Crystal record: TaRuC2 (P4/mmm)

TaRuC2 was built from TaNbN2 (P4/mmm; itself made from NbN by substitution) by replacing N by C, then replacing Nb by Ru.

How was it computed?
The geometry is from PBE (VASP, 520 eV cutoff) under symmetry constraints. Single-point runs followed with LDA (GPAW). Values from the machine-learned potential PET-OMat-S and SCAN (VASP) follow a separate relaxation.

Computing times, on virtual CPUs of a shared server
Method | k-points | One run
PBE (VASP) | 11×11×8 | not given
LDA (GPAW) | 11×11×8 | 2.8 min on 2 CPUs
SCAN (VASP) | 11×11×8 | not given
PET-OMat-S | n/a | under 1 s on 1 CPU
One run is the wall time to compute the 4-atom cell from scratch, at fixed geometry with those k-points, plus any analysis of its bands, orbitals and charges, which differs between methods.

A machine-learned potential finds that this structure, once disturbed, distorts and gains at least 62 meV per atom. The density of states is a broadened average over interpolated bands, and can be 20% or more from the value at the Fermi level itself. The formation energy's elemental references include diamond-cubic C. Bulk TaRuC2 was computed with parallel spins. At its relaxed geometry under PBE, the lower of two antiparallel starts ends within 15 meV per magnetic atom, so the true order is left open.

Where are the atoms?
The crystal is tetragonal (P4/mmm). Its primitive cell in fractional coordinates:
a, b, c = 3.11, 3.11, 4.434 Å; α, β, γ = 90°, 90°, 90°
C 0 0 0
C 0.5 0.5 0.5
Ru 0 0 0.5
Ta 0.5 0.5 0

What does the calculation predict?
Property | PBE | PET-OMat-S | SCAN | LDA
Formation energy (eV/atom) | 0.142 | 0.153 | 0.153 | n/a
Spin moment per atom (μB) | 0.11 | n/a | 0.20 | 0.00
Volume per atom (Å³) | 10.72 | 10.67 | 10.54 | n/a
Bulk modulus (GPa) | 312 | 301 | n/a | n/a
Density of states at E_F (states/eV per atom) | 0.71 | n/a | 0.47 | 0.81
Shear modulus (GPa) | 116 | 100 | n/a | n/a

It has no band gap in PBE, and the states at the Fermi level are mainly Ru d.

What is known of its stability?
At 0 K, PBE finds it unstable, with imaginary vibration at the zone centre (down to 118i cm⁻¹). In PBE it is unstable against its elements.